Magnetic moments of Sr4La2Mn6O13 (Fmmm)

The starting structure is that of Ba4La2Cu6O13 (Fmmm), with Cu replaced by Mn, and Ba replaced by Sr.

VASP relaxed the atoms and the lattice in PBE+U, with PBE PAW potentials (O, Mn_pv, Sr_sv, La), a 520 eV cutoff, Gaussian smearing of 0.05 eV, U = 3.9 eV on Mn d and 4×4×4 k-points along the computed cell's own vectors. r2SCAN was run once at that geometry, with no U, from the same starting spins. The spins are collinear and spin–orbit coupling is left out, so no moment has an orbital part. An atom's moment is the part within a sphere round it, so the atoms' moments needn't add up to the cell's. In a test, such moments on V to Ni lay typically 0.2 to 0.4 μB from measured ordered moments. In a test, a search of spin orders like the one below ended with antiparallel spins for three in four known antiferromagnets, and with parallel ones for seven in eight ferromagnets.

Computing times, on virtual CPUs of a shared Intel Xeon server
Method | k-points | Work | Runs | Total CPU time
PBE+U (VASP) | 4×4×4 | 1 cell of 25 atoms, relaxed | 9 | 8.4 h
r2SCAN (VASP) | 4×4×4 | 1 cell of 25 atoms, fixed geometry | 1 | 1.8 h
A total includes any relaxation, mostly from another method's geometry, and further runs for band edges, spin states, other properties or references, whose cells and meshes can differ.

A machine-learned potential finds that the relaxed structure, once disturbed, distorts and gains about 19 meV per atom or more. In a metal, r2SCAN tends to overstate moments. The PBE+U formation energy is against the pure elements, each relaxed by the same method but with no U on Mn. It includes the fitted corrections of Wang et al. (2021) that the Materials Project uses: −0.687 eV for each O and −1.668 eV for each Mn. In a test on known compounds, such values lay typically 0.05 eV per atom from measured enthalpies, and over 0.18 in one case of ten. It doesn't show whether the crystal is stable against other compounds.

The crystal is orthorhombic (Fmmm). Its 25-atom cell in JSON:
{"lattice_angstrom": [[3.9602, 4.1592, 0.0], [-3.9602, 4.1592, 0.0], [3.9602, 0.0, 11.7055]], "species": ["O", "O", "O", "O", "O", "O", "O", "O", "O", "O", "O", "O", "O", "Mn", "Mn", "Mn", "Mn", "Mn", "Mn", "Sr", "Sr", "Sr", "Sr", "La", "La"], "fractional": [[0.673, 0.327, 0.654], [0.1891, 0.8109, 0.6217], [0.1851, 0.3149, 0.6298], [0.6851, 0.8149, 0.6298], [0.8109, 0.1891, 0.3783], [0.327, 0.673, 0.346], [0.3149, 0.1851, 0.3702], [0.8149, 0.6851, 0.3702], [0.8815, 0.7213, 0.8398], [0.2787, 0.1185, 0.8398], [0.1185, 0.2787, 0.1602], [0.7213, 0.8815, 0.1602], [0.5, 0.5, 0.0], [0.9197, 0.5849, 0.6652], [0.4151, 0.0803, 0.6652], [0.0803, 0.4151, 0.3348], [0.5849, 0.9197, 0.3348], [0.2555, 0.2555, 0.0], [0.7445, 0.7445, 0.0], [0.847, 0.153, 0.8112], [0.3417, 0.6583, 0.8112], [0.153, 0.847, 0.1888], [0.6583, 0.3417, 0.1888], [0.0, 0.0, 0.5], [0.5, 0.5, 0.5]]}

Spin moments in μB, in the same order of atoms:
PBE+U: 0.01 0.02 0.02 0.02 0.02 0.01 0.02 0.02 0.03 0.03 0.03 0.03 −0.09 4.39 4.39 4.39 4.39 −4.27 −4.27 0.00 0.00 0.00 0.00 0.03 0.03
r2SCAN: 0.05 0.06 0.07 0.07 0.06 0.05 0.07 0.07 0.04 0.04 0.04 0.04 −0.14 4.21 4.21 4.21 4.21 −4.02 −4.02 0.00 0.00 0.00 0.00 0.03 0.03

Property | Method and value
Net spin moment of the 25-atom cell | PBE+U gives 10.00 μB, r2SCAN gives 10.00 μB
Formation energy | PBE+U gives −2.607 eV/atom
Volume | PBE+U gives 15.42 Å³ per atom

In PBE+U the state given has antiparallel spins that don't cancel, and no gap or one of under 0.1 eV. Its spins started with sizes of 5 μB on Mn. The crystal was first relaxed from a start with parallel spins, and two other patterns of signs were then tried at that geometry. The lower lay 5 meV per atom of Mn below the first state, so it was relaxed in its turn and is the one given. The first had parallel spins, with a net moment of 28.09 μB for this cell. So small a difference leaves the true order open. The relaxation kept the symmetry of the atoms and their starting spins. Any distortions of under 0.02 Å were then averaged out.